Relaxed structures: YSc3In2N6

In YSc3In2N6, one In atom in 8 was replaced by Ge, Sn or Pb. All runs used one cell of 48 atoms, in which the atoms and the lattice relaxed.

YSc3In2N6 (P-3m1), relaxed in HSE06:
{"group": "P-3m1", "cell": {"a": 3.275, "c": 15.774}, "sites": [["In", "2d", "1/3", "2/3", 0.1734], ["N", "2c", 0, 0, 0.2593], ["N", "2d", "1/3", "2/3", 0.4188], ["N", "2d", "1/3", "2/3", 0.9118], ["Sc", "1b", 0, 0, 0.5], ["Sc", "2d", "1/3", "2/3", 0.6626], ["Y", "1a", 0, 0, 0]]}

Ge substituting for In in YSc3In2N6 (P-3m1), 1 in 8, relaxed in r2SCAN:
{"group": "P3m1", "cell": {"a": 6.542, "c": 15.764}, "sites": [["Ge", "1a", 0, 0, 0.824], ["In", "1c", "2/3", "1/3", 0.1738], ["In", "3d", 0.0002, 0.5001, 0.8258], ["In", "3d", 0.1668, 0.3335, 0.1738], ["N", "1a", 0, 0, 0.0877], ["N", "1a", 0, 0, 0.582], ["N", "1b", "1/3", "2/3", 0.2578], ["N", "1b", "1/3", "2/3", 0.7416], ["N", "1c", "2/3", "1/3", 0.4188], ["N", "1c", "2/3", "1/3", 0.9111], ["N", "3d", 0.0033, 0.5017, 0.0851], ["N", "3d", 0.159, 0.3179, 0.9064], ["N", "3d", 0.1672, 0.3344, 0.4194], ["N", "3d", 0.3079, 0.154, 0.7486], ["N", "3d", 0.3339, 0.1669, 0.258], ["N", "3d", 0.5025, 0.0051, 0.5849], ["Sc", "1a", 0, 0, 0.3384], ["Sc", "1b", "1/3", "2/3", 0.5], ["Sc", "1c", "2/3", "1/3", 0.6595], ["Sc", "3d", 0.1664, 0.3329, 0.6621], ["Sc", "3d", 0.3324, 0.1662, 0.5002], ["Sc", "3d", 0.5002, 0.0003, 0.3387], ["Y", "1b", "1/3", "2/3", 0.9977], ["Y", "3d", 0.3331, 0.1665, 0.9995]]}

Ge substituting for In in YSc3In2N6 (P-3m1), 1 in 8, relaxed in PBEsol:
{"group": "P3m1", "cell": {"a": 6.513, "c": 15.656}, "sites": [["Ge", "1a", 0, 0, 0.8247], ["In", "1c", "2/3", "1/3", 0.174], ["In", "3d", 0.1669, 0.3338, 0.1739], ["In", "3d", 0.5001, 0.0002, 0.8256], ["N", "1a", 0, 0, 0.0875], ["N", "1a", 0, 0, 0.5817], ["N", "1b", "1/3", "2/3", 0.2586], ["N", "1b", "1/3", "2/3", 0.7407], ["N", "1c", "2/3", "1/3", 0.419], ["N", "1c", "2/3", "1/3", 0.9118], ["N", "3d", 0.0039, 0.502, 0.0846], ["N", "3d", 0.1583, 0.3166, 0.9066], ["N", "3d", 0.1672, 0.3345, 0.4195], ["N", "3d", 0.3082, 0.1541, 0.7477], ["N", "3d", 0.3339, 0.167, 0.2588], ["N", "3d", 0.5025, 0.0051, 0.5847], ["Sc", "1a", 0, 0, 0.3386], ["Sc", "1b", "1/3", "2/3", 0.5], ["Sc", "1c", "2/3", "1/3", 0.6599], ["Sc", "3d", 0.1665, 0.3331, 0.6617], ["Sc", "3d", 0.3326, 0.1663, 0.5003], ["Sc", "3d", 0.5002, 0.0003, 0.339], ["Y", "1b", "1/3", "2/3", 0.9967], ["Y", "3d", 0.3333, 0.1667, 0.9999]]}

Sn substituting for In in YSc3In2N6 (P-3m1), 1 in 8, relaxed in r2SCAN:
{"group": "P3m1", "cell": {"a": 6.562, "c": 15.827}, "sites": [["In", "1c", "2/3", "1/3", 0.1751], ["In", "3d", 0.1668, 0.3336, 0.1748], ["In", "3d", 0.5002, 0.0004, 0.8256], ["N", "1a", 0, 0, 0.088], ["N", "1a", 0, 0, 0.5817], ["N", "1b", "1/3", "2/3", 0.258], ["N", "1b", "1/3", "2/3", 0.7418], ["N", "1c", "2/3", "1/3", 0.4185], ["N", "1c", "2/3", "1/3", 0.9119], ["N", "3d", 0.0024, 0.5012, 0.0865], ["N", "3d", 0.1626, 0.3252, 0.9091], ["N", "3d", 0.1669, 0.3339, 0.4187], ["N", "3d", 0.3232, 0.1616, 0.7447], ["N", "3d", 0.3337, 0.1669, 0.2581], ["N", "3d", 0.5012, 0.0023, 0.5831], ["Sc", "1a", 0, 0, 0.3387], ["Sc", "1b", "1/3", "2/3", 0.4991], ["Sc", "1c", "2/3", "1/3", 0.6596], ["Sc", "3d", 0.1675, 0.335, 0.66], ["Sc", "3d", 0.3328, 0.1664, 0.4996], ["Sc", "3d", 0.5001, 0.0002, 0.3388], ["Sn", "1a", 0, 0, 0.8259], ["Y", "1b", "1/3", "2/3", 0.9993], ["Y", "3d", 0.3345, 0.1673, 0.0018]]}

Sn substituting for In in YSc3In2N6 (P-3m1), 1 in 8, relaxed in PBEsol:
{"group": "P3m1", "cell": {"a": 6.532, "c": 15.718}, "sites": [["In", "1c", "2/3", "1/3", 0.1753], ["In", "3d", 0.1668, 0.3337, 0.1749], ["In", "3d", 0.5002, 0.0005, 0.8256], ["N", "1a", 0, 0, 0.0877], ["N", "1a", 0, 0, 0.5814], ["N", "1b", "1/3", "2/3", 0.2588], ["N", "1b", "1/3", "2/3", 0.7409], ["N", "1c", "2/3", "1/3", 0.4186], ["N", "1c", "2/3", "1/3", 0.9124], ["N", "3d", 0.0026, 0.5013, 0.0861], ["N", "3d", 0.1627, 0.3254, 0.9097], ["N", "3d", 0.167, 0.3339, 0.4188], ["N", "3d", 0.3236, 0.1618, 0.7436], ["N", "3d", 0.3337, 0.1669, 0.259], ["N", "3d", 0.5011, 0.0022, 0.5828], ["Sc", "1a", 0, 0, 0.3389], ["Sc", "1b", "1/3", "2/3", 0.499], ["Sc", "1c", "2/3", "1/3", 0.6596], ["Sc", "3d", 0.1676, 0.3351, 0.6597], ["Sc", "3d", 0.3329, 0.1664, 0.4996], ["Sc", "3d", 0.5001, 0.0002, 0.3391], ["Sn", "1a", 0, 0, 0.8258], ["Y", "1b", "1/3", "2/3", 0.999], ["Y", "3d", 0.3346, 0.1673, 0.002]]}

Pb substituting for In in YSc3In2N6 (P-3m1), 1 in 8, relaxed in r2SCAN:
{"group": "P3m1", "cell": {"a": 6.58, "c": 15.878}, "sites": [["In", "1c", "2/3", "1/3", 0.1756], ["In", "3d", 0.0003, 0.5002, 0.8261], ["In", "3d", 0.1665, 0.333, 0.1753], ["N", "1a", 0, 0, 0.0879], ["N", "1a", 0, 0, 0.5814], ["N", "1b", "1/3", "2/3", 0.2588], ["N", "1b", "1/3", "2/3", 0.7421], ["N", "1c", "2/3", "1/3", 0.4185], ["N", "1c", "2/3", "1/3", 0.9112], ["N", "3d", 0.0001, 0.5, 0.0884], ["N", "3d", 0.0002, 0.5001, 0.5811], ["N", "3d", 0.1666, 0.3331, 0.4181], ["N", "3d", 0.1681, 0.3362, 0.913], ["N", "3d", 0.3333, 0.1667, 0.2586], ["N", "3d", 0.3349, 0.1675, 0.7402], ["Pb", "1a", 0, 0, 0.8259], ["Sc", "1a", 0, 0, 0.3388], ["Sc", "1b", "1/3", "2/3", 0.4988], ["Sc", "1c", "2/3", "1/3", 0.6597], ["Sc", "3d", 0.0003, 0.5001, 0.3385], ["Sc", "3d", 0.1677, 0.3354, 0.6588], ["Sc", "3d", 0.3335, 0.1668, 0.4989], ["Y", "1b", "1/3", "2/3", 0.0028], ["Y", "3d", 0.3347, 0.1674, 0.0024]]}

Pb substituting for In in YSc3In2N6 (P-3m1), 1 in 8, relaxed in PBEsol:
{"group": "P3m1", "cell": {"a": 6.549, "c": 15.762}, "sites": [["In", "1c", "2/3", "1/3", 0.1759], ["In", "3d", 0.0001, 0.5001, 0.8258], ["In", "3d", 0.1666, 0.3331, 0.1755], ["N", "1a", 0, 0, 0.0875], ["N", "1a", 0, 0, 0.5813], ["N", "1b", "1/3", "2/3", 0.2595], ["N", "1b", "1/3", "2/3", 0.7412], ["N", "1c", "2/3", "1/3", 0.4186], ["N", "1c", "2/3", "1/3", 0.9119], ["N", "3d", 0.0004, 0.5002, 0.0877], ["N", "3d", 0.1666, 0.3333, 0.4183], ["N", "3d", 0.1676, 0.3353, 0.913], ["N", "3d", 0.3333, 0.1667, 0.2593], ["N", "3d", 0.3341, 0.1671, 0.74], ["N", "3d", 0.5001, 0.0001, 0.5813], ["Pb", "1a", 0, 0, 0.8258], ["Sc", "1a", 0, 0, 0.339], ["Sc", "1b", "1/3", "2/3", 0.4987], ["Sc", "1c", "2/3", "1/3", 0.6592], ["Sc", "3d", 0.0001, 0.5001, 0.3389], ["Sc", "3d", 0.1679, 0.3358, 0.6584], ["Sc", "3d", 0.3333, 0.1666, 0.4989], ["Y", "1b", "1/3", "2/3", 0.0024], ["Y", "3d", 0.3348, 0.1674, 0.0026]]}
